Relaxed structures from a DFT study of Ge on Mo's site in MoSe2 (P63/mmc)

They can include metastable forms and reference structures, such as a clean host or a free molecule. Learned potentials proposed many of the starting structures, and made any amorphous part.

A periodic cell (GeMo17Se36, atomic moments summing to 1.8 μB), relaxed in r2SCAN+rVV10:
54
Lattice="9.916 0 0 4.958 8.5875 0 0 0 13.0926" pbc="T T T"
Se 1.711 0.906 1.644
Se 4.968 0.935 1.55
Se 8.22 0.928 1.648
Se 3.28 3.804 1.637
Se 6.621 3.817 1.628
Se 9.904 3.901 1.642
Se 4.961 6.683 1.627
Se 8.293 6.702 1.555
Se 11.555 6.705 1.552
Mo 3.417 1.862 3.27
Mo 6.507 1.88 3.269
Ge 9.95 1.94 3.273
Mo 4.952 4.765 3.269
Mo 8.231 4.886 3.269
Mo 11.584 4.894 3.269
Mo 6.686 7.549 3.27
Mo 9.925 7.644 3.269
Mo 13.151 7.557 3.269
Se 1.714 0.903 4.898
Se 8.219 0.926 4.892
Se 3.28 3.804 4.902
Se 6.621 3.816 4.91
Se 9.904 3.9 4.897
Se 4.961 6.683 4.913
Se 4.969 0.934 4.989
Se 8.294 6.701 4.984
Se 11.555 6.704 4.986
Se 3.304 1.907 8.158
Se 6.612 1.907 8.157
Se 9.915 1.908 8.156
Se 4.956 4.769 8.158
Se 8.262 4.769 8.158
Se 11.567 4.769 8.157
Se 6.608 7.633 8.159
Se 9.916 7.635 8.164
Se 13.222 7.635 8.158
Mo 1.655 0.957 9.816
Mo 4.961 0.96 9.816
Mo 8.267 0.958 9.816
Mo 3.306 3.818 9.816
Mo 6.613 3.819 9.816
Mo 9.918 3.819 9.816
Mo 4.96 6.681 9.816
Mo 8.264 6.681 9.816
Mo 11.575 6.681 9.816
Se 3.303 1.907 11.475
Se 6.612 1.907 11.475
Se 9.915 1.908 11.475
Se 4.956 4.769 11.474
Se 8.261 4.768 11.473
Se 11.567 4.769 11.474
Se 6.608 7.634 11.474
Se 9.917 7.633 11.469
Se 13.221 7.635 11.475

A periodic cell (GeMo17Se36, charge +2), relaxed in r2SCAN+rVV10:
54
Lattice="9.916 0 0 4.958 8.5875 0 0 0 13.0926" pbc="T T T"
Se 4.975 0.932 1.542
Se 8.297 6.701 1.517
Se 11.549 6.707 1.537
Se 1.732 0.881 1.627
Se 8.218 0.92 1.639
Se 3.266 3.792 1.633
Se 6.62 3.807 1.624
Se 9.895 3.936 1.626
Se 4.957 6.678 1.614
Ge 9.947 1.935 3.235
Mo 3.433 1.849 3.268
Mo 6.5 1.872 3.283
Mo 4.951 4.762 3.269
Mo 8.194 4.915 3.267
Mo 11.587 4.914 3.265
Mo 6.694 7.5 3.261
Mo 13.143 7.547 3.26
Mo 9.922 7.64 3.267
Se 1.722 0.883 4.887
Se 8.221 0.923 4.896
Se 3.262 3.795 4.901
Se 6.622 3.813 4.92
Se 9.898 3.914 4.887
Se 4.957 6.68 4.916
Se 4.964 0.924 4.999
Se 8.294 6.702 5.013
Se 11.554 6.705 4.994
Se 3.304 1.908 8.144
Se 6.612 1.906 8.143
Se 9.915 1.908 8.143
Se 4.956 4.768 8.143
Se 8.263 4.769 8.143
Se 11.567 4.768 8.144
Se 6.606 7.632 8.146
Se 13.224 7.635 8.144
Se 9.915 7.633 8.154
Mo 1.655 0.957 9.799
Mo 4.964 0.962 9.797
Mo 8.268 0.957 9.799
Mo 3.308 3.818 9.798
Mo 6.613 3.819 9.796
Mo 9.919 3.819 9.799
Mo 4.962 6.681 9.801
Mo 8.261 6.678 9.799
Mo 11.578 6.681 9.8
Se 9.915 7.631 11.445
Se 3.304 1.906 11.454
Se 6.614 1.908 11.454
Se 9.915 1.906 11.456
Se 4.956 4.768 11.454
Se 8.259 4.766 11.452
Se 11.57 4.768 11.454
Se 6.609 7.631 11.455
Se 13.221 7.633 11.455

A periodic cell (GeMo17Se36, charge -2), relaxed in r2SCAN+rVV10:
54
Lattice="9.916 0 0 4.958 8.5875 0 0 0 13.0926" pbc="T T T"
Se 1.701 0.883 1.647
Se 4.964 0.926 1.553
Se 3.28 3.789 1.633
Se 6.612 3.808 1.629
Se 9.898 3.885 1.64
Se 4.962 6.658 1.632
Se 8.29 6.682 1.585
Se 11.556 6.683 1.561
Se 8.225 0.913 1.67
Mo 3.394 1.85 3.27
Mo 6.506 1.873 3.27
Ge 9.959 1.941 3.276
Mo 4.944 4.745 3.27
Mo 8.243 4.841 3.269
Mo 11.57 4.852 3.271
Mo 13.155 7.538 3.273
Mo 6.671 7.552 3.27
Mo 9.922 7.626 3.27
Se 1.709 0.878 4.897
Se 8.22 0.908 4.881
Se 3.279 3.791 4.907
Se 6.613 3.809 4.908
Se 9.896 3.886 4.905
Se 4.963 6.657 4.912
Se 4.964 0.925 4.987
Se 8.29 6.682 4.955
Se 11.555 6.682 4.981
Se 3.302 1.891 8.157
Se 6.611 1.889 8.157
Se 9.913 1.893 8.16
Se 4.954 4.754 8.159
Se 8.262 4.754 8.159
Se 11.564 4.754 8.159
Se 6.606 7.616 8.159
Se 9.915 7.619 8.162
Se 13.219 7.62 8.156
Mo 1.656 0.94 9.819
Mo 4.96 0.946 9.822
Mo 8.265 0.942 9.82
Mo 3.305 3.803 9.822
Mo 6.613 3.803 9.821
Mo 9.917 3.808 9.823
Mo 4.958 6.669 9.822
Mo 8.263 6.667 9.822
Mo 11.573 6.667 9.822
Se 3.3 1.89 11.485
Se 6.611 1.89 11.487
Se 9.914 1.891 11.482
Se 4.954 4.754 11.484
Se 8.259 4.754 11.484
Se 11.566 4.755 11.485
Se 6.607 7.62 11.485
Se 9.915 7.618 11.481
Se 13.218 7.622 11.486

A periodic cell (GeMo17Se36, charge -1, atomic moments summing to 0.9 μB), relaxed in r2SCAN+rVV10:
54
Lattice="9.916 0 0 4.958 8.5875 0 0 0 13.0926" pbc="T T T"
Se 1.71 0.893 1.637
Se 4.954 0.945 1.581
Se 3.294 3.821 1.626
Se 6.602 3.824 1.626
Se 9.886 3.876 1.649
Se 4.957 6.707 1.643
Se 8.297 6.686 1.565
Se 11.545 6.683 1.564
Se 8.212 0.927 1.668
Mo 3.379 1.905 3.272
Mo 6.511 1.905 3.277
Ge 9.982 1.939 3.264
Mo 4.949 4.779 3.274
Mo 8.222 4.86 3.271
Mo 11.586 4.855 3.272
Mo 6.713 7.561 3.273
Mo 9.915 7.623 3.273
Mo 13.123 7.558 3.279
Se 1.708 0.893 4.902
Se 8.21 0.924 4.891
Se 3.292 3.82 4.92
Se 6.604 3.826 4.922
Se 9.886 3.866 4.887
Se 4.96 6.705 4.909
Se 4.95 0.943 4.968
Se 8.297 6.684 4.979
Se 11.541 6.678 4.985
Se 3.303 1.908 8.154
Se 6.612 1.907 8.152
Se 9.915 1.908 8.153
Se 4.956 4.771 8.154
Se 8.263 4.769 8.155
Se 11.566 4.769 8.154
Se 6.608 7.633 8.155
Se 9.916 7.635 8.159
Se 13.221 7.635 8.152
Mo 1.655 0.957 9.814
Mo 4.961 0.961 9.814
Mo 8.265 0.957 9.813
Mo 3.306 3.819 9.814
Mo 6.613 3.818 9.813
Mo 9.917 3.82 9.815
Mo 4.959 6.683 9.814
Mo 8.264 6.681 9.814
Mo 11.573 6.681 9.814
Se 3.303 1.908 11.474
Se 6.612 1.907 11.475
Se 9.914 1.907 11.474
Se 4.956 4.77 11.473
Se 8.261 4.769 11.473
Se 11.567 4.77 11.473
Se 6.609 7.634 11.473
Se 9.917 7.634 11.469
Se 13.22 7.636 11.474

A periodic cell (GeMo17Se36, charge +1, atomic moments summing to 0.9 μB), relaxed in r2SCAN+rVV10:
54
Lattice="9.916 0 0 4.958 8.5875 0 0 0 13.0926" pbc="T T T"
Se 4.977 0.934 1.537
Se 11.555 6.712 1.53
Se 1.721 0.901 1.639
Se 8.219 0.924 1.642
Se 3.264 3.795 1.634
Se 6.617 3.817 1.629
Se 9.908 3.914 1.639
Se 4.96 6.683 1.624
Se 8.296 6.702 1.558
Mo 3.438 1.854 3.27
Mo 6.497 1.875 3.272
Ge 9.947 1.937 3.273
Mo 4.935 4.759 3.269
Mo 8.226 4.88 3.269
Mo 11.592 4.924 3.27
Mo 6.679 7.547 3.269
Mo 13.136 7.544 3.267
Mo 9.943 7.651 3.27
Se 1.723 0.898 4.902
Se 8.217 0.925 4.899
Se 3.264 3.795 4.905
Se 6.617 3.817 4.912
Se 9.909 3.913 4.901
Se 4.959 6.683 4.914
Se 4.976 0.932 5.004
Se 8.297 6.701 4.981
Se 11.558 6.712 5.008
Se 3.304 1.907 8.159
Se 6.611 1.907 8.158
Se 9.915 1.907 8.157
Se 4.956 4.769 8.159
Se 8.262 4.769 8.158
Se 11.567 4.769 8.159
Se 6.608 7.633 8.16
Se 9.916 7.634 8.165
Se 13.222 7.634 8.159
Mo 1.654 0.957 9.816
Mo 4.962 0.961 9.816
Mo 8.267 0.958 9.816
Mo 3.307 3.819 9.816
Mo 6.613 3.819 9.815
Mo 9.918 3.819 9.816
Mo 4.96 6.682 9.817
Mo 8.264 6.681 9.816
Mo 11.575 6.681 9.816
Se 3.303 1.908 11.473
Se 6.612 1.908 11.473
Se 9.915 1.908 11.475
Se 4.957 4.769 11.473
Se 8.261 4.768 11.472
Se 11.567 4.769 11.472
Se 6.609 7.633 11.473
Se 9.916 7.633 11.467
Se 13.221 7.634 11.474

A periodic cell (GeMo17Se36, charge +2), relaxed in r2SCAN+rVV10:
54
Lattice="9.916 0 0 4.958 8.5875 0 0 0 13.0926" pbc="T T T"
Se 5.015 0.927 1.549
Se 8.28 6.672 1.495
Se 11.569 6.741 1.546
Se 1.704 0.868 1.618
Se 3.252 3.789 1.564
Se 6.6 3.793 1.596
Se 4.933 6.688 1.593
Se 9.871 3.891 1.655
Se 8.417 1.043 1.852
Mo 3.371 1.826 3.179
Mo 4.93 4.76 3.231
Mo 11.532 4.875 3.184
Mo 6.678 7.484 3.23
Mo 9.899 7.625 3.242
Mo 6.522 1.907 3.297
Mo 8.152 4.887 3.259
Mo 13.168 7.554 3.296
Ge 9.843 1.874 3.792
Se 3.22 3.771 4.822
Se 1.777 0.798 4.935
Se 4.914 0.93 4.942
Se 6.558 3.824 4.923
Se 4.947 6.644 4.911
Se 9.844 4 4.95
Se 8.276 6.694 4.992
Se 11.52 6.66 4.951
Se 8.085 0.847 5.091
Se 3.298 1.904 8.194
Se 6.597 1.908 8.198
Se 9.909 1.902 8.185
Se 4.946 4.763 8.197
Se 8.25 4.768 8.198
Se 11.562 4.764 8.194
Se 6.599 7.622 8.198
Se 9.906 7.629 8.201
Se 13.217 7.625 8.198
Mo 1.65 0.949 9.846
Mo 8.262 0.958 9.845
Mo 9.91 3.811 9.845
Mo 4.95 0.955 9.852
Mo 3.298 3.815 9.853
Mo 6.605 3.816 9.854
Mo 4.951 6.675 9.856
Mo 8.256 6.68 9.856
Mo 11.569 6.675 9.852
Se 3.291 1.897 11.507
Se 6.607 1.901 11.505
Se 9.91 1.901 11.5
Se 4.943 4.763 11.506
Se 8.258 4.759 11.502
Se 11.554 4.764 11.505
Se 6.6 7.634 11.506
Se 9.913 7.628 11.498
Se 13.212 7.634 11.504

A periodic cell (GeMo17Se36, charge +1, atomic moments summing to 0.9 μB), relaxed in r2SCAN+rVV10:
54
Lattice="9.916 0 0 4.958 8.5875 0 0 0 13.0926" pbc="T T T"
Se 4.858 0.915 1.542
Se 8.089 0.856 1.495
Se 11.459 6.616 1.54
Se 8.242 6.678 1.532
Se 3.228 3.783 1.646
Se 6.58 3.823 1.594
Se 4.943 6.672 1.589
Se 1.594 0.877 1.741
Se 9.802 3.808 1.743
Mo 6.475 1.874 3.181
Mo 13.103 7.553 3.156
Mo 3.361 1.867 3.309
Mo 4.912 4.76 3.253
Mo 8.146 4.905 3.301
Mo 11.55 4.852 3.308
Mo 6.669 7.482 3.302
Mo 9.86 7.613 3.261
Ge 10.177 2.065 3.542
Se 8.251 0.964 4.722
Se 3.267 3.81 4.938
Se 6.566 3.775 4.894
Se 4.884 6.693 4.884
Se 11.551 6.733 4.946
Se 1.766 0.806 5.037
Se 4.978 0.927 4.953
Se 9.838 3.997 5.032
Se 8.274 6.69 5.046
Se 3.313 1.903 8.175
Se 6.619 1.899 8.174
Se 9.918 1.899 8.171
Se 4.962 4.764 8.173
Se 8.265 4.763 8.178
Se 11.576 4.765 8.175
Se 6.612 7.622 8.179
Se 9.923 7.629 8.181
Se 13.227 7.63 8.175
Mo 1.661 0.951 9.827
Mo 4.967 0.954 9.832
Mo 8.273 0.952 9.837
Mo 3.314 3.813 9.831
Mo 6.617 3.813 9.831
Mo 9.925 3.811 9.828
Mo 4.963 6.675 9.832
Mo 8.271 6.676 9.833
Mo 11.582 6.674 9.834
Se 3.305 1.901 11.488
Se 6.615 1.903 11.49
Se 9.924 1.901 11.489
Se 4.96 4.762 11.487
Se 8.27 4.76 11.485
Se 11.573 4.76 11.488
Se 6.614 7.631 11.486
Se 9.924 7.626 11.483
Se 13.226 7.625 11.491

A periodic cell (GeMo17Se36, charge -1, atomic moments summing to 0.9 μB), relaxed in r2SCAN+rVV10:
54
Lattice="9.916 0 0 4.958 8.5875 0 0 0 13.0926" pbc="T T T"
Se 1.788 0.814 1.491
Se 9.883 4.001 1.49
Se 8.31 6.704 1.532
Se 5.013 0.938 1.599
Se 3.324 3.812 1.59
Se 4.93 6.682 1.646
Se 11.595 6.723 1.605
Se 6.626 3.765 1.654
Se 8.374 0.999 1.907
Ge 10.348 2.161 3.043
Mo 3.369 1.888 3.231
Mo 11.596 4.815 3.23
Mo 8.235 4.889 3.237
Mo 6.686 7.523 3.237
Mo 4.966 4.758 3.273
Mo 9.904 7.621 3.279
Mo 6.526 1.864 3.366
Mo 13.167 7.556 3.363
Se 1.616 0.87 4.819
Se 9.845 3.823 4.824
Se 3.291 3.794 4.898
Se 6.633 3.823 4.928
Se 4.983 6.658 4.934
Se 4.888 0.924 4.986
Se 11.524 6.62 4.978
Se 8.28 6.684 4.971
Se 8.117 0.856 5.076
Se 3.3 1.912 8.145
Se 6.609 1.913 8.141
Se 9.916 1.914 8.145
Se 4.957 4.774 8.146
Se 8.265 4.773 8.149
Se 11.566 4.771 8.146
Se 6.608 7.638 8.149
Se 9.914 7.638 8.149
Se 13.222 7.637 8.141
Mo 1.654 0.962 9.808
Mo 4.961 0.965 9.803
Mo 8.264 0.961 9.799
Mo 3.308 3.823 9.803
Mo 6.612 3.821 9.806
Mo 9.918 3.823 9.809
Mo 4.958 6.686 9.806
Mo 8.265 6.686 9.807
Mo 11.575 6.687 9.803
Se 3.306 1.913 11.463
Se 6.614 1.908 11.465
Se 9.911 1.91 11.466
Se 4.958 4.774 11.466
Se 8.258 4.773 11.462
Se 11.572 4.777 11.462
Se 6.607 7.636 11.463
Se 9.92 7.639 11.46
Se 13.219 7.643 11.465

A periodic cell (GeMo17Se36, charge -1, atomic moments summing to 0.9 μB), relaxed in r2SCAN+rVV10:
54
Lattice="9.916 0 0 4.958 8.5875 0 0 0 13.0926" pbc="T T T"
Se 8.131 0.872 1.54
Se 11.521 6.721 1.536
Se 4.928 0.959 1.597
Se 6.562 3.852 1.61
Se 9.912 3.978 1.556
Se 8.251 6.724 1.616
Se 3.259 3.797 1.672
Se 4.971 6.721 1.674
Se 1.615 0.968 1.807
Ge 9.616 2.083 3.098
Mo 3.383 1.875 3.343
Mo 6.524 1.931 3.253
Mo 4.918 4.788 3.29
Mo 8.213 4.822 3.255
Mo 11.556 4.927 3.269
Mo 9.926 7.644 3.291
Mo 13.1 7.55 3.264
Mo 6.686 7.585 3.36
Se 8.267 0.914 4.837
Se 9.947 3.829 4.842
Se 3.256 3.829 4.932
Se 6.591 3.835 4.924
Se 4.934 6.701 4.94
Se 1.75 0.885 5.021
Se 5.005 0.953 4.995
Se 8.313 6.639 4.98
Se 11.537 6.713 5.015
Se 3.298 1.902 8.156
Se 6.608 1.901 8.159
Se 9.909 1.902 8.16
Se 4.949 4.763 8.157
Se 8.258 4.759 8.159
Se 11.558 4.762 8.159
Se 6.603 7.625 8.156
Se 9.909 7.63 8.163
Se 13.215 7.631 8.16
Mo 1.651 0.949 9.815
Mo 4.954 0.954 9.819
Mo 8.261 0.952 9.822
Mo 3.3 3.811 9.819
Mo 6.605 3.814 9.817
Mo 9.912 3.812 9.822
Mo 4.955 6.675 9.818
Mo 8.258 6.675 9.816
Mo 11.566 6.676 9.818
Se 3.294 1.899 11.48
Se 6.603 1.904 11.478
Se 9.913 1.9 11.48
Se 4.948 4.764 11.478
Se 8.252 4.765 11.476
Se 11.564 4.765 11.476
Se 6.603 7.629 11.478
Se 9.908 7.628 11.473
Se 13.216 7.626 11.476

A periodic cell (GeMo17Se36, charge -2), relaxed in r2SCAN+rVV10:
54
Lattice="9.916 0 0 4.958 8.5875 0 0 0 13.0926" pbc="T T T"
Se 1.76 0.882 1.516
Se 9.863 4.029 1.521
Se 4.998 0.994 1.578
Se 6.599 3.838 1.643
Se 3.285 3.858 1.599
Se 4.925 6.728 1.644
Se 8.293 6.752 1.565
Se 11.58 6.775 1.589
Se 8.364 1.065 1.898
Ge 10.307 2.181 3.12
Mo 3.366 1.921 3.239
Mo 8.227 4.91 3.242
Mo 11.56 4.886 3.239
Mo 6.663 7.602 3.242
Mo 6.513 1.932 3.338
Mo 4.938 4.806 3.268
Mo 13.158 7.614 3.344
Mo 9.91 7.686 3.275
Se 1.639 0.917 4.846
Se 9.831 3.897 4.85
Se 3.263 3.845 4.899
Se 6.607 3.882 4.917
Se 4.97 6.708 4.922
Se 8.273 6.74 4.942
Se 8.145 0.93 5.049
Se 4.91 0.986 4.989
Se 11.526 6.698 4.981
Se 3.303 1.916 8.133
Se 6.614 1.914 8.127
Se 9.918 1.917 8.134
Se 4.959 4.777 8.133
Se 8.265 4.777 8.136
Se 11.566 4.775 8.133
Se 6.61 7.64 8.137
Se 9.915 7.642 8.137
Se 13.222 7.644 8.125
Mo 1.657 0.963 9.797
Mo 4.963 0.969 9.793
Mo 8.265 0.964 9.789
Mo 3.308 3.827 9.793
Mo 6.614 3.822 9.796
Mo 9.919 3.829 9.799
Mo 4.958 6.69 9.796
Mo 8.266 6.689 9.798
Mo 11.577 6.69 9.792
Se 3.307 1.917 11.455
Se 6.616 1.911 11.46
Se 9.914 1.914 11.457
Se 4.959 4.778 11.457
Se 8.259 4.777 11.455
Se 11.572 4.78 11.454
Se 6.608 7.64 11.456
Se 9.921 7.642 11.452
Se 13.221 7.647 11.457

A periodic cell (GeMo17Se36, charge -2), relaxed in r2SCAN+rVV10:
54
Lattice="9.916 0 0 4.958 8.5875 0 0 0 13.0926" pbc="T T T"
Se 1.792 0.871 1.575
Se 5.034 0.965 1.585
Se 3.337 3.825 1.624
Se 9.927 3.971 1.575
Se 8.348 6.719 1.585
Se 11.625 6.73 1.592
Se 6.658 3.821 1.651
Se 4.991 6.699 1.653
Se 8.368 1.004 1.819
Ge 10.263 2.104 3.193
Mo 3.424 1.894 3.266
Mo 6.569 1.903 3.323
Mo 4.995 4.778 3.281
Mo 8.287 4.881 3.265
Mo 11.62 4.863 3.266
Mo 6.725 7.577 3.265
Mo 13.208 7.586 3.328
Mo 9.97 7.656 3.286
Se 1.726 0.883 4.887
Se 3.326 3.821 4.919
Se 6.662 3.848 4.924
Se 9.905 3.894 4.887
Se 5.019 6.687 4.928
Se 8.25 0.932 4.979
Se 4.986 0.96 4.998
Se 8.336 6.713 4.961
Se 11.594 6.686 4.993
Se 3.313 1.908 8.159
Se 6.624 1.906 8.154
Se 9.926 1.909 8.16
Se 4.968 4.77 8.159
Se 8.275 4.77 8.161
Se 11.576 4.769 8.16
Se 6.619 7.632 8.162
Se 9.926 7.635 8.163
Se 13.232 7.637 8.153
Mo 1.666 0.956 9.822
Mo 4.972 0.962 9.82
Mo 8.275 0.957 9.817
Mo 3.317 3.819 9.819
Mo 6.624 3.816 9.822
Mo 9.928 3.822 9.825
Mo 4.968 6.684 9.822
Mo 8.275 6.681 9.823
Mo 11.586 6.683 9.819
Se 3.315 1.909 11.481
Se 6.625 1.905 11.486
Se 9.924 1.907 11.483
Se 4.968 4.77 11.483
Se 8.269 4.77 11.482
Se 11.581 4.772 11.481
Se 6.618 7.633 11.483
Se 9.93 7.635 11.479
Se 13.23 7.64 11.484

A periodic cell (GeMo37Se76, atomic moments summing to 1.8 μB), relaxed in r2SCAN+rVV10:
114
Lattice="-11.5687 -8.5875 0 -13.2214 5.725 0 -6.6107 0 -13.0926" pbc="T T T"
Se -24.775 -4.769 -11.477
Se -21.469 -4.774 -11.46
Se -14.889 -4.774 -11.46
Se -26.395 -1.931 -11.508
Se -23.123 -1.903 -11.481
Se -13.24 -1.911 -11.477
Se -9.973 -1.948 -11.497
Se -19.838 -1.835 -11.508
Se -16.521 -1.837 -11.504
Se -24.809 0.939 -11.482
Se -11.622 0.934 -11.509
Se -21.501 0.972 -11.482
Se -18.185 0.982 -11.477
Se -14.876 0.968 -11.487
Se -19.84 3.831 -11.462
Se -16.486 3.794 -11.51
Se -16.467 -7.669 -11.437
Se -18.177 -4.664 -11.441
Se -8.342 0.905 -11.441
Ge -18.177 -6.659 -9.817
Mo -14.76 -6.711 -9.82
Mo -26.433 -3.823 -9.819
Mo -23.129 -3.808 -9.82
Mo -13.229 -3.821 -9.82
Mo -19.861 -3.68 -9.82
Mo -16.498 -3.685 -9.82
Mo -24.781 -0.97 -9.82
Mo -11.592 -0.957 -9.82
Mo -8.357 -1.036 -9.82
Mo -21.482 -0.927 -9.82
Mo -18.179 -0.924 -9.82
Mo -14.884 -0.924 -9.82
Mo -23.174 1.895 -9.82
Mo -19.847 1.92 -9.82
Mo -16.511 1.921 -9.82
Mo -13.228 1.901 -9.82
Mo -10.037 1.876 -9.82
Mo -18.1 4.688 -9.819
Se -16.466 -7.67 -8.201
Se -21.469 -4.773 -8.179
Se -14.889 -4.774 -8.179
Se -11.587 -4.786 -8.157
Se -18.176 -4.664 -8.198
Se -23.123 -1.903 -8.158
Se -13.24 -1.911 -8.162
Se -8.342 0.906 -8.197
Se -21.501 0.971 -8.158
Se -18.185 0.982 -8.163
Se -14.875 0.967 -8.153
Se -19.84 3.831 -8.177
Se -13.206 3.818 -8.163
Se -26.394 -1.931 -8.131
Se -9.973 -1.948 -8.143
Se -19.838 -1.834 -8.132
Se -16.521 -1.837 -8.135
Se -11.622 0.934 -8.13
Se -16.486 3.794 -8.129
Se -18.177 -6.679 -4.939
Se -14.872 -6.68 -4.934
Se -11.568 -6.678 -4.928
Se -23.137 -3.815 -4.931
Se -19.831 -3.816 -4.936
Se -16.524 -3.816 -4.935
Se -13.22 -3.817 -4.931
Se -9.916 -3.817 -4.93
Se -21.485 -0.954 -4.93
Se -18.178 -0.953 -4.932
Se -14.872 -0.954 -4.931
Se -11.569 -0.954 -4.932
Se -8.263 -0.954 -4.938
Se -4.956 -0.954 -4.936
Se -19.832 1.908 -4.933
Se -16.526 1.909 -4.931
Se -13.222 1.911 -4.93
Se -9.916 1.909 -4.936
Se -14.872 4.772 -4.929
Mo -13.22 -7.632 -3.27
Mo -21.484 -4.77 -3.274
Mo -18.177 -4.77 -3.277
Mo -14.873 -4.771 -3.273
Mo -11.568 -4.77 -3.269
Mo -8.263 -4.77 -3.272
Mo -23.136 -1.908 -3.269
Mo -19.831 -1.908 -3.273
Mo -16.525 -1.908 -3.274
Mo -13.22 -1.908 -3.271
Mo -9.914 -1.907 -3.274
Mo -6.61 -1.907 -3.276
Mo -18.179 0.955 -3.273
Mo -14.873 0.955 -3.272
Mo -11.568 0.956 -3.274
Mo -8.262 0.955 -3.278
Mo -4.956 0.955 -3.276
Mo -16.525 3.818 -3.273
Mo -13.22 3.818 -3.27
Se -14.874 -6.679 -1.612
Se -11.568 -6.679 -1.608
Se -23.135 -3.816 -1.61
Se -19.83 -3.817 -1.617
Se -16.526 -3.817 -1.615
Se -13.221 -3.817 -1.61
Se -9.915 -3.815 -1.611
Se -6.611 -3.815 -1.614
Se -21.483 -0.954 -1.61
Se -18.178 -0.954 -1.615
Se -14.874 -0.954 -1.614
Se -11.567 -0.952 -1.615
Se -8.261 -0.952 -1.617
Se -4.959 -0.953 -1.617
Se -16.526 1.909 -1.614
Se -13.22 1.909 -1.612
Se -9.914 1.909 -1.617
Se -6.611 1.909 -1.619
Se -14.874 4.772 -1.609

A periodic cell (GeMo37Se76, charge +2), relaxed in r2SCAN+rVV10:
114
Lattice="-11.5687 -8.5875 0 -13.2214 5.725 0 -6.6107 0 -13.0926" pbc="T T T"
Se -24.775 -4.776 -11.468
Se -21.468 -4.777 -11.455
Se -14.893 -4.785 -11.452
Se -26.38 -1.938 -11.505
Se -23.122 -1.91 -11.473
Se -13.234 -1.92 -11.469
Se -9.969 -1.948 -11.497
Se -19.839 -1.845 -11.5
Se -16.519 -1.843 -11.507
Se -24.802 0.94 -11.476
Se -11.621 0.931 -11.501
Se -21.496 0.965 -11.475
Se -18.187 0.97 -11.466
Se -14.874 0.956 -11.475
Se -19.835 3.832 -11.457
Se -16.482 3.783 -11.504
Se -16.437 -7.683 -11.439
Se -18.175 -4.663 -11.442
Se -8.346 0.903 -11.434
Ge -18.171 -6.672 -9.834
Mo -14.738 -6.729 -9.813
Mo -26.435 -3.824 -9.811
Mo -23.125 -3.816 -9.81
Mo -13.226 -3.83 -9.811
Mo -19.869 -3.687 -9.811
Mo -16.499 -3.678 -9.812
Mo -24.776 -0.966 -9.811
Mo -11.585 -0.958 -9.81
Mo -8.357 -1.044 -9.81
Mo -21.481 -0.934 -9.811
Mo -18.175 -0.944 -9.811
Mo -14.882 -0.944 -9.811
Mo -23.16 1.896 -9.811
Mo -19.846 1.919 -9.811
Mo -16.515 1.913 -9.811
Mo -13.227 1.897 -9.81
Mo -10.038 1.873 -9.808
Mo -18.092 4.671 -9.812
Se -16.445 -7.679 -8.196
Se -21.467 -4.776 -8.164
Se -14.894 -4.786 -8.173
Se -18.174 -4.673 -8.193
Se -13.235 -1.921 -8.153
Se -8.34 0.906 -8.192
Se -18.186 0.97 -8.156
Se -19.835 3.832 -8.164
Se -13.207 3.813 -8.153
Se -11.581 -4.786 -8.146
Se -26.382 -1.937 -8.118
Se -23.123 -1.91 -8.148
Se -9.969 -1.948 -8.124
Se -19.838 -1.846 -8.122
Se -16.52 -1.845 -8.116
Se -11.622 0.931 -8.119
Se -21.496 0.966 -8.147
Se -14.875 0.956 -8.147
Se -16.482 3.784 -8.119
Se -18.177 -6.679 -4.933
Se -14.871 -6.68 -4.929
Se -11.567 -6.678 -4.922
Se -23.136 -3.815 -4.925
Se -19.83 -3.815 -4.93
Se -16.524 -3.815 -4.93
Se -13.221 -3.818 -4.926
Se -9.916 -3.817 -4.924
Se -21.485 -0.953 -4.924
Se -18.179 -0.952 -4.925
Se -14.872 -0.953 -4.926
Se -11.569 -0.953 -4.926
Se -8.264 -0.954 -4.931
Se -4.957 -0.954 -4.929
Se -19.833 1.909 -4.927
Se -16.527 1.909 -4.925
Se -13.221 1.911 -4.925
Se -9.916 1.909 -4.931
Se -14.873 4.772 -4.922
Mo -13.221 -7.633 -3.266
Mo -21.483 -4.77 -3.271
Mo -18.177 -4.771 -3.274
Mo -14.873 -4.771 -3.27
Mo -11.568 -4.77 -3.266
Mo -8.263 -4.77 -3.268
Mo -23.136 -1.908 -3.266
Mo -19.831 -1.908 -3.269
Mo -16.525 -1.908 -3.27
Mo -13.221 -1.909 -3.269
Mo -9.915 -1.908 -3.27
Mo -6.611 -1.908 -3.271
Mo -18.18 0.956 -3.268
Mo -14.874 0.956 -3.268
Mo -11.568 0.956 -3.27
Mo -8.262 0.955 -3.274
Mo -4.957 0.955 -3.273
Mo -16.526 3.817 -3.268
Mo -13.22 3.817 -3.268
Se -14.875 -6.679 -1.611
Se -11.568 -6.678 -1.606
Se -23.134 -3.817 -1.609
Se -19.829 -3.818 -1.616
Se -16.525 -3.818 -1.614
Se -13.222 -3.816 -1.61
Se -9.915 -3.814 -1.609
Se -6.612 -3.815 -1.611
Se -21.482 -0.954 -1.608
Se -18.178 -0.954 -1.613
Se -14.874 -0.954 -1.613
Se -11.568 -0.953 -1.614
Se -8.262 -0.952 -1.615
Se -4.959 -0.952 -1.615
Se -16.526 1.909 -1.611
Se -13.22 1.91 -1.611
Se -9.914 1.909 -1.615
Se -6.61 1.909 -1.617
Se -14.874 4.771 -1.608
